Relaxed structures: Ti3VC3N

In Ti3VC3N, every Ti atom was replaced by Zr or Hf. Each began in the structure of Ti3VC3N, and the atoms and the lattice relaxed within its symmetry.

Ti3VC3N (R3m), relaxed in PBEsol (our DFT code):
{"group": "R3m", "cell": {"a": 2.99, "c": 29.233}, "sites": [["C", "3a", 0, 0, 0.2502], ["C", "3a", 0, 0, 0.4977], ["C", "3a", 0, 0, 0.7515], ["N", "3a", 0, 0, 0.0007], ["Ti", "3a", 0, 0, 0.377], ["Ti", "3a", 0, 0, 0.6247], ["Ti", "3a", 0, 0, 0.8734], ["V", "3a", 0, 0, 0.1248]]}

Ti3VC3N (R3m), relaxed in SG4 (VASP):
{"group": "R3m", "cell": {"a": 2.989, "c": 29.225}, "sites": [["C", "3a", 0, 0, 0.2502], ["C", "3a", 0, 0, 0.4977], ["C", "3a", 0, 0, 0.7515], ["N", "3a", 0, 0, 0.0007], ["Ti", "3a", 0, 0, 0.377], ["Ti", "3a", 0, 0, 0.6247], ["Ti", "3a", 0, 0, 0.8734], ["V", "3a", 0, 0, 0.1248]]}

Ti3VC3N (R3m), relaxed in r2SCAN+D3(BJ) (our DFT code):
{"group": "R3m", "cell": {"a": 3.0, "c": 29.303}, "sites": [["C", "3a", 0, 0, 0.2487], ["C", "3a", 0, 0, 0.5022], ["C", "3a", 0, 0, 0.7496], ["N", "3a", 0, 0, 0.9993], ["Ti", "3a", 0, 0, 0.1268], ["Ti", "3a", 0, 0, 0.3755], ["Ti", "3a", 0, 0, 0.6227], ["V", "3a", 0, 0, 0.8752]]}

Zr3VC3N (started in R3m), relaxed in PBEsol (our DFT code):
{"group": "Cm", "cell": {"a": 5.56, "b": 3.21, "c": 10.456, "beta": 100.22}, "sites": [["C", "2a", 0.2496, 0, 0.7489], ["C", "2a", 0.2553, 0.5, 0.2658], ["C", "2a", 0.4934, 0, 0.4804], ["N", "2a", 0.002, 0, 0.0058], ["V", "2a", 0.1249, 0, 0.3747], ["Zr", "2a", 0.1243, 0.5, 0.8728], ["Zr", "2a", 0.37, 0.5, 0.6099], ["Zr", "2a", 0.3805, 0, 0.1416]]}

Zr3VC3N (R3m), relaxed in SG4 (VASP):
{"group": "R3m", "cell": {"a": 3.209, "c": 30.85}, "sites": [["C", "3a", 0, 0, 0.2447], ["C", "3a", 0, 0, 0.5066], ["C", "3a", 0, 0, 0.7504], ["N", "3a", 0, 0, 0.998], ["V", "3a", 0, 0, 0.8751], ["Zr", "3a", 0, 0, 0.13], ["Zr", "3a", 0, 0, 0.3757], ["Zr", "3a", 0, 0, 0.6195]]}

Zr3VC3N (R3m), relaxed in r2SCAN+D3(BJ) (our DFT code):
{"group": "R3m", "cell": {"a": 3.226, "c": 30.998}, "sites": [["C", "3a", 0, 0, 0.2451], ["C", "3a", 0, 0, 0.5063], ["C", "3a", 0, 0, 0.75], ["N", "3a", 0, 0, 0.9981], ["V", "3a", 0, 0, 0.875], ["Zr", "3a", 0, 0, 0.1303], ["Zr", "3a", 0, 0, 0.376], ["Zr", "3a", 0, 0, 0.6192]]}

Hf3VC3N (started in R3m), relaxed in PBEsol (our DFT code):
{"group": "Cm", "cell": {"a": 5.507, "b": 3.179, "c": 10.363, "beta": 100.21}, "sites": [["C", "2a", 0.2497, 0, 0.7492], ["C", "2a", 0.2545, 0.5, 0.2633], ["C", "2a", 0.4944, 0, 0.4833], ["Hf", "2a", 0.1239, 0.5, 0.8718], ["Hf", "2a", 0.3703, 0.5, 0.6109], ["Hf", "2a", 0.3804, 0, 0.1412], ["N", "2a", 0.0017, 0, 0.0051], ["V", "2a", 0.125, 0, 0.375]]}

Hf3VC3N (R3m), relaxed in SG4 (VASP):
{"group": "R3m", "cell": {"a": 3.176, "c": 30.55}, "sites": [["C", "3a", 0, 0, 0.2456], ["C", "3a", 0, 0, 0.5056], ["C", "3a", 0, 0, 0.7502], ["Hf", "3a", 0, 0, 0.1296], ["Hf", "3a", 0, 0, 0.3759], ["Hf", "3a", 0, 0, 0.6197], ["N", "3a", 0, 0, 0.9983], ["V", "3a", 0, 0, 0.8751]]}

Hf3VC3N (R3m), relaxed in r2SCAN+D3(BJ) (our DFT code):
{"group": "R3m", "cell": {"a": 3.192, "c": 30.686}, "sites": [["C", "3a", 0, 0, 0.2501], ["C", "3a", 0, 0, 0.4948], ["C", "3a", 0, 0, 0.7539], ["Hf", "3a", 0, 0, 0.3807], ["Hf", "3a", 0, 0, 0.6237], ["Hf", "3a", 0, 0, 0.8701], ["N", "3a", 0, 0, 0.0016], ["V", "3a", 0, 0, 0.1251]]}

Hf3VC3N (Cm), held on the lattice of Ti3VC3N, relaxed in r2SCAN (our DFT code):
{"group": "Cm", "cell": {"a": 5.217, "b": 3.012, "c": 9.965, "beta": 100.06}, "sites": [["C", "2a", 0.2494, 0, 0.7482], ["C", "2a", 0.2551, 0.5, 0.2651], ["C", "2a", 0.494, 0, 0.4821], ["Hf", "2a", 0.1243, 0.5, 0.873], ["Hf", "2a", 0.3705, 0.5, 0.6115], ["Hf", "2a", 0.38, 0, 0.14], ["N", "2a", 0.0019, 0, 0.0055], ["V", "2a", 0.1249, 0, 0.3746]]}

Hf3VC3N (Cm), held on the lattice of Ti3VC3N, relaxed in PBEsol (our DFT code):
{"group": "Cm", "cell": {"a": 5.179, "b": 2.99, "c": 9.896, "beta": 100.06}, "sites": [["C", "2a", 0.2491, 0, 0.7474], ["C", "2a", 0.2555, 0.5, 0.2664], ["C", "2a", 0.4938, 0, 0.4813], ["Hf", "2a", 0.1246, 0.5, 0.8737], ["Hf", "2a", 0.3706, 0.5, 0.6118], ["Hf", "2a", 0.3798, 0, 0.1393], ["N", "2a", 0.0019, 0, 0.0057], ["V", "2a", 0.1248, 0, 0.3743]]}

Hf3VC3N (Cm), held on the lattice of Ti3VC3N, relaxed in SOGGA (VASP):
{"group": "Cm", "cell": {"a": 5.171, "b": 2.985, "c": 9.878, "beta": 100.06}, "sites": [["C", "2a", 0.0064, 0.5, 0.5191], ["C", "2a", 0.2445, 0, 0.7334], ["C", "2a", 0.2508, 0.5, 0.2525], ["Hf", "2a", 0.1203, 0.5, 0.8609], ["Hf", "2a", 0.1294, 0, 0.3881], ["Hf", "2a", 0.3753, 0, 0.1259], ["N", "2a", 0.4981, 0.5, 0.9942], ["V", "2a", 0.3753, 0.5, 0.6259]]}

Hf3VC3N (Cm), held on the lattice of Ti3VC3N, relaxed in SG4 (VASP):
{"group": "Cm", "cell": {"a": 5.178, "b": 2.99, "c": 9.892, "beta": 100.06}, "sites": [["C", "2a", 0.2492, 0, 0.7476], ["C", "2a", 0.2555, 0.5, 0.2665], ["C", "2a", 0.4937, 0, 0.481], ["Hf", "2a", 0.1247, 0.5, 0.874], ["Hf", "2a", 0.3706, 0.5, 0.6119], ["Hf", "2a", 0.3797, 0, 0.1391], ["N", "2a", 0.0019, 0, 0.0058], ["V", "2a", 0.1247, 0, 0.3742]]}

Hf3VC3N (Cm), held on the lattice of Ti3VC3N, relaxed in r2SCAN+D3(BJ) (our DFT code):
{"group": "Cm", "cell": {"a": 5.197, "b": 3.0, "c": 9.919, "beta": 100.07}, "sites": [["C", "2a", 0.2494, 0, 0.7481], ["C", "2a", 0.2551, 0.5, 0.2653], ["C", "2a", 0.4939, 0, 0.4819], ["Hf", "2a", 0.1244, 0.5, 0.8731], ["Hf", "2a", 0.3705, 0.5, 0.6115], ["Hf", "2a", 0.38, 0, 0.1399], ["N", "2a", 0.0019, 0, 0.0056], ["V", "2a", 0.1249, 0, 0.3746]]}

Hf3VC3N (Cm), held on the lattice of Ti3VC3N, relaxed in HSEsol (our DFT code):
{"group": "Cm", "cell": {"a": 5.165, "b": 2.98, "c": 9.814, "beta": 100.12}, "sites": [["C", "2a", 0.0065, 0.5, 0.5193], ["C", "2a", 0.2444, 0, 0.7332], ["C", "2a", 0.2507, 0.5, 0.2521], ["Hf", "2a", 0.1198, 0.5, 0.8595], ["Hf", "2a", 0.1298, 0, 0.3893], ["Hf", "2a", 0.3756, 0, 0.1268], ["N", "2a", 0.498, 0.5, 0.9942], ["V", "2a", 0.3751, 0.5, 0.6255]]}

Hf3VC3N (Cm), held on the lattice of Ti3VC3N, relaxed in HSE06 (our DFT code):
{"group": "Cm", "cell": {"a": 5.196, "b": 2.998, "c": 9.875, "beta": 100.11}, "sites": [["C", "2a", 0.0064, 0.5, 0.5192], ["C", "2a", 0.2445, 0, 0.7335], ["C", "2a", 0.2507, 0.5, 0.252], ["Hf", "2a", 0.1197, 0.5, 0.8592], ["Hf", "2a", 0.1298, 0, 0.3894], ["Hf", "2a", 0.3757, 0, 0.1271], ["N", "2a", 0.498, 0.5, 0.9942], ["V", "2a", 0.3751, 0.5, 0.6254]]}
